CuBiSbCl (P3m1)

CuBiSbCl was built from CuBiAsCl (P3m1; itself made from CdS by substitution) by replacing As by Sb.

Structure relaxed by PBE+D3(BJ) in the program VASP. Also run on that structure: the hybrid HSEsol (VASP) and r2SCAN+D3(BJ) (VASP). Relaxed separately: the machine-learned potential PET-MAD-S 1.6+D3(BJ).

Computing times, on virtual CPUs of a shared server
Method | k-points | One run
PBE+D3(BJ) (VASP) | 9×9×4 | 2 min on 1 CPU
r2SCAN+D3(BJ) (VASP) | 9×9×4 | 7 min on 2 CPUs
HSEsol (VASP) | 5×5×2 | 7.1 min on 2 CPUs
PET-MAD-S 1.6+D3(BJ) | n/a | under 1 s on 1 CPU
One run is the wall time to compute the 4-atom cell from scratch, at fixed geometry with those k-points, plus any analysis of its bands, orbitals and charges, which differs between methods.

A machine-learned potential finds that this structure, once disturbed, distorts and gains at least 40 meV per atom. The HSEsol k-mesh misses a band edge, which was reached by a step of 0.22 eV along the PBE+D3(BJ) bands. Spin-orbit coupling is left out of the properties listed below, though the crystal holds Bi. In PBE+D3(BJ), the conduction edge lies off the points of symmetry and was only roughly located, which at times puts the electron mass 10% or more off.

Property | Method and value
Band gap (eV) | PBE+D3(BJ) gives 0.46, HSEsol gives 0.93, r2SCAN+D3(BJ) gives 0.67
Formation energy (eV/atom) | PBE+D3(BJ) gives −0.124, PET-MAD-S 1.6+D3(BJ) gives −0.218
Volume per atom (Å³) | PBE+D3(BJ) gives 29.41, PET-MAD-S 1.6+D3(BJ) gives 29.22
Bulk modulus (GPa) | PET-MAD-S 1.6+D3(BJ) gives 34
Harmonic-mean electron mass (m_e) | PBE+D3(BJ) gives 0.306
Highest TO phonon at Γ (cm⁻¹) | PET-MAD-S 1.6+D3(BJ) gives 199

In PBE+D3(BJ) the gap is indirect; the valence edge is mainly Bi p and Sb p.

At 0 K, local-orbital LDA in the program CP2K finds no imaginary vibration at the zone centre.

The crystal is trigonal (P3m1). Its primitive cell in POSCAR format:
CuBiSbCl
1.0
4.022 0 0
-2.011 3.4832 0
0 0 8.3961
Cl Cu Sb Bi
1 1 1 1
Direct
0 0 0.9315
0.6667 0.3333 0.003
0.6667 0.3333 0.3055
0 0 0.514

Cu has 3 Cl at 2.40 and 1 Sb at 2.54 Å; Bi has 3 Sb at 2.91 Å.